Relaxed structures: Pb2ZrSnO6

In Pb2ZrSnO6 at 8 GPa, every Pb atom was replaced by Ca, Ge, Sr or Ba. Each began in the structure of Pb2ZrSnO6, and the atoms and the lattice relaxed at 8 GPa within its symmetry.

Ca2ZrSnO6 (P4/mmm), at 8 GPa, relaxed in r2SCAN (VASP):
{"group": "P4/mmm", "cell": {"a": 4.022, "c": 7.99}, "sites": [["Ca", "2g", 0, 0, 0.2448], ["O", "2e", 0, 0.5, 0.5], ["O", "2f", 0, 0.5, 0], ["O", "2h", 0.5, 0.5, 0.2464], ["Sn", "1c", 0.5, 0.5, 0], ["Zr", "1d", 0.5, 0.5, 0.5]]}

Ca2ZrSnO6 (P4/mmm), at 8 GPa, relaxed in LDA (VASP):
{"group": "P4/mmm", "cell": {"a": 3.985, "c": 7.909}, "sites": [["Ca", "2g", 0, 0, 0.2454], ["O", "2e", 0, 0.5, 0.5], ["O", "2f", 0, 0.5, 0], ["O", "2h", 0.5, 0.5, 0.2469], ["Sn", "1c", 0.5, 0.5, 0], ["Zr", "1d", 0.5, 0.5, 0.5]]}

Ge2ZrSnO6 (P4/mmm), at 8 GPa, relaxed in r2SCAN (VASP):
{"group": "P4/mmm", "cell": {"a": 4.019, "c": 7.973}, "sites": [["Ge", "2g", 0, 0, 0.2447], ["O", "2e", 0, 0.5, 0.5], ["O", "2f", 0, 0.5, 0], ["O", "2h", 0.5, 0.5, 0.2459], ["Sn", "1c", 0.5, 0.5, 0], ["Zr", "1d", 0.5, 0.5, 0.5]]}

Ge2ZrSnO6 (P4/mmm), at 8 GPa, relaxed in LDA (VASP):
{"group": "P4/mmm", "cell": {"a": 3.982, "c": 7.89}, "sites": [["Ge", "2g", 0, 0, 0.2456], ["O", "2e", 0, 0.5, 0.5], ["O", "2f", 0, 0.5, 0], ["O", "2h", 0.5, 0.5, 0.2464], ["Sn", "1c", 0.5, 0.5, 0], ["Zr", "1d", 0.5, 0.5, 0.5]]}

Sr2ZrSnO6 (P4/mmm), at 8 GPa, relaxed in r2SCAN (VASP):
{"group": "P4/mmm", "cell": {"a": 4.059, "c": 8.065}, "sites": [["O", "2e", 0, 0.5, 0.5], ["O", "2f", 0, 0.5, 0], ["O", "2h", 0.5, 0.5, 0.2467], ["Sn", "1c", 0.5, 0.5, 0], ["Sr", "2g", 0, 0, 0.2459], ["Zr", "1d", 0.5, 0.5, 0.5]]}

Sr2ZrSnO6 (P4/mmm), at 8 GPa, relaxed in LDA (VASP):
{"group": "P4/mmm", "cell": {"a": 4.02, "c": 7.979}, "sites": [["O", "2e", 0, 0.5, 0.5], ["O", "2f", 0, 0.5, 0], ["O", "2h", 0.5, 0.5, 0.2472], ["Sn", "1c", 0.5, 0.5, 0], ["Sr", "2g", 0, 0, 0.2464], ["Zr", "1d", 0.5, 0.5, 0.5]]}

Ba2ZrSnO6 (P4/mmm), at 8 GPa, relaxed in r2SCAN (VASP):
{"group": "P4/mmm", "cell": {"a": 4.119, "c": 8.181}, "sites": [["Ba", "2g", 0, 0, 0.2468], ["O", "2e", 0, 0.5, 0.5], ["O", "2f", 0, 0.5, 0], ["O", "2h", 0.5, 0.5, 0.247], ["Sn", "1c", 0.5, 0.5, 0], ["Zr", "1d", 0.5, 0.5, 0.5]]}

Ba2ZrSnO6 (P4/mmm), at 8 GPa, relaxed in LDA (VASP):
{"group": "P4/mmm", "cell": {"a": 4.074, "c": 8.084}, "sites": [["Ba", "2g", 0, 0, 0.2473], ["O", "2e", 0, 0.5, 0.5], ["O", "2f", 0, 0.5, 0], ["O", "2h", 0.5, 0.5, 0.2475], ["Sn", "1c", 0.5, 0.5, 0], ["Zr", "1d", 0.5, 0.5, 0.5]]}
